Relaxed structures: ZrPdSi

In ZrPdSi, one Si atom in 9 (next to 6 Pd and 3 Zr) was replaced by Al or Ga. All runs used one cell of 27 atoms, in which the atoms and the lattice relaxed.

ZrPdSi (P31m), relaxed in r2SCAN:
{"group": "P31m", "cell": {"a": 6.641, "c": 3.883}, "sites": [["Pd", "3c", 0, 0.254, 0.4998], ["Si", "1a", 0, 0, 0.9998], ["Si", "2b", "1/3", "2/3", 0.5001], ["Zr", "3c", 0, 0.5862, 0.0001]]}

ZrPdSi (P31m), relaxed in PBEsol:
{"group": "P31m", "cell": {"a": 6.593, "c": 3.854}, "sites": [["Pd", "3c", 0, 0.7473, 0.5001], ["Si", "1a", 0, 0, 0.0001], ["Si", "2b", "1/3", "2/3", 0.4999], ["Zr", "3c", 0, 0.4143, 0.9999]]}

ZrPdSi (P31m), relaxed in HSE06:
{"group": "P31m", "cell": {"a": 6.65, "c": 3.852}, "sites": [["Pd", "3c", 0, 0.7446, 0.5002], ["Si", "1a", 0, 0, 0.0001], ["Si", "2b", "1/3", "2/3", 0.4999], ["Zr", "3c", 0, 0.4131, 0.9999]]}

ZrPdSi (P31m), relaxed in HSEsol:
{"group": "P31m", "cell": {"a": 6.593, "c": 3.835}, "sites": [["Pd", "3c", 0, 0.2545, 0.4998], ["Si", "1a", 0, 0, 0.9999], ["Si", "2b", "1/3", "2/3", 0.5002], ["Zr", "3c", 0, 0.5862, 0.0001]]}

Al substituting for Si (next to 6 Pd and 3 Zr) in ZrPdSi (P31m), 1 in 9, relaxed in r2SCAN:
{"group": "R3m", "cell": {"a": 11.506, "c": 11.706}, "sites": [["Al", "3a", 0, 0, 0.001], ["Pd", "9b", 0.0844, 0.1687, 0.4992], ["Pd", "9b", 0.0847, 0.1694, 0.1685], ["Pd", "9b", 0.0848, 0.1696, 0.8327], ["Si", "3a", 0, 0, 0.3321], ["Si", "3a", 0, 0, 0.6674], ["Si", "18c", 0.0008, 0.3334, 0.1666], ["Zr", "9b", 0.1923, 0.3845, 0.6661], ["Zr", "9b", 0.1942, 0.3884, 0.9997], ["Zr", "9b", 0.1952, 0.3904, 0.3339]]}

Al substituting for Si (next to 6 Pd and 3 Zr) in ZrPdSi (P31m), 1 in 9, relaxed in PBEsol:
{"group": "R3m", "cell": {"a": 11.435, "c": 11.6}, "sites": [["Al", "3a", 0, 0, 0.0009], ["Pd", "9b", 0.084, 0.168, 0.4993], ["Pd", "9b", 0.0844, 0.1688, 0.8323], ["Pd", "9b", 0.0844, 0.1689, 0.1688], ["Si", "3a", 0, 0, 0.3324], ["Si", "3a", 0, 0, 0.6671], ["Si", "18c", 0.0007, 0.3335, 0.1666], ["Zr", "9b", 0.1926, 0.3851, 0.6662], ["Zr", "9b", 0.1942, 0.3885, 0.9997], ["Zr", "9b", 0.1952, 0.3905, 0.3338]]}

Al substituting for Si (next to 6 Pd and 3 Zr) in ZrPdSi (P31m), 1 in 9, relaxed in HSE06:
{"group": "R3m", "cell": {"a": 11.502, "c": 11.65}, "sites": [["Al", "3a", 0, 0, 0.0011], ["Pd", "9b", 0.0849, 0.1698, 0.4994], ["Pd", "9b", 0.085, 0.1701, 0.1687], ["Pd", "9b", 0.0852, 0.1705, 0.8326], ["Si", "3a", 0, 0, 0.332], ["Si", "3a", 0, 0, 0.6676], ["Si", "18c", 0.0002, 0.3343, 0.8332], ["Zr", "9b", 0.1919, 0.3838, 0.6657], ["Zr", "9b", 0.194, 0.388, 0.9998], ["Zr", "9b", 0.1948, 0.3897, 0.3339]]}

Al substituting for Si (next to 6 Pd and 3 Zr) in ZrPdSi (P31m), 1 in 9, relaxed in HSEsol:
{"group": "R3m", "cell": {"a": 11.399, "c": 11.606}, "sites": [["Al", "3a", 0, 0, 0.001], ["Pd", "9b", 0.0846, 0.1693, 0.4994], ["Pd", "9b", 0.0848, 0.1695, 0.1689], ["Pd", "9b", 0.085, 0.1699, 0.8322], ["Si", "3a", 0, 0, 0.3323], ["Si", "3a", 0, 0, 0.6674], ["Si", "18c", 0.0002, 0.3342, 0.8332], ["Zr", "9b", 0.1919, 0.3838, 0.6658], ["Zr", "9b", 0.1938, 0.3876, 0.9998], ["Zr", "9b", 0.1946, 0.3893, 0.3339]]}

Ga substituting for Si (next to 6 Pd and 3 Zr) in ZrPdSi (P31m), 1 in 9, relaxed in r2SCAN:
{"group": "R3m", "cell": {"a": 11.497, "c": 11.716}, "sites": [["Ga", "3a", 0, 0, 0.0003], ["Pd", "9b", 0.0845, 0.169, 0.4999], ["Pd", "9b", 0.0852, 0.1704, 0.1698], ["Pd", "9b", 0.0854, 0.1708, 0.8305], ["Si", "3a", 0, 0, 0.3332], ["Si", "3a", 0, 0, 0.6666], ["Si", "18c", 0.0005, 0.3335, 0.1666], ["Zr", "9b", 0.194, 0.3879, 0.6663], ["Zr", "9b", 0.1943, 0.3887, 0], ["Zr", "9b", 0.195, 0.3901, 0.3336]]}

Ga substituting for Si (next to 6 Pd and 3 Zr) in ZrPdSi (P31m), 1 in 9, relaxed in PBEsol:
{"group": "R3m", "cell": {"a": 11.424, "c": 11.615}, "sites": [["Ga", "3a", 0, 0, 0.0002], ["Pd", "9b", 0.0841, 0.1683, 0.4999], ["Pd", "9b", 0.0848, 0.1697, 0.1699], ["Pd", "9b", 0.0849, 0.1699, 0.8303], ["Si", "3a", 0, 0, 0.3334], ["Si", "3a", 0, 0, 0.6664], ["Si", "18c", 0.0004, 0.3335, 0.1666], ["Zr", "9b", 0.1942, 0.3884, 0.6664], ["Zr", "9b", 0.1944, 0.3888, 0], ["Zr", "9b", 0.1951, 0.3901, 0.3335]]}

Ga substituting for Si (next to 6 Pd and 3 Zr) in ZrPdSi (P31m), 1 in 9, relaxed in HSE06:
{"group": "R3m", "cell": {"a": 11.498, "c": 11.657}, "sites": [["Ga", "3a", 0, 0, 0.0005], ["Pd", "9b", 0.085, 0.1699, 0.4998], ["Pd", "9b", 0.0856, 0.1712, 0.1701], ["Pd", "9b", 0.0858, 0.1717, 0.8303], ["Si", "3a", 0, 0, 0.333], ["Si", "3a", 0, 0, 0.6668], ["Si", "18c", 0.0005, 0.3333, 0.1666], ["Zr", "9b", 0.1935, 0.387, 0.666], ["Zr", "9b", 0.1941, 0.3882, 0], ["Zr", "9b", 0.1948, 0.3897, 0.3337]]}

Ga substituting for Si (next to 6 Pd and 3 Zr) in ZrPdSi (P31m), 1 in 9, relaxed in HSEsol:
{"group": "R3m", "cell": {"a": 11.395, "c": 11.608}, "sites": [["Ga", "3a", 0, 0, 0.0004], ["Pd", "9b", 0.0847, 0.1694, 0.4999], ["Pd", "9b", 0.0852, 0.1705, 0.1701], ["Pd", "9b", 0.0854, 0.1709, 0.8303], ["Si", "3a", 0, 0, 0.3333], ["Si", "3a", 0, 0, 0.6666], ["Si", "18c", 0, 0.3337, 0.8333], ["Zr", "9b", 0.1936, 0.3873, 0.666], ["Zr", "9b", 0.194, 0.388, 0], ["Zr", "9b", 0.1947, 0.3894, 0.3337]]}
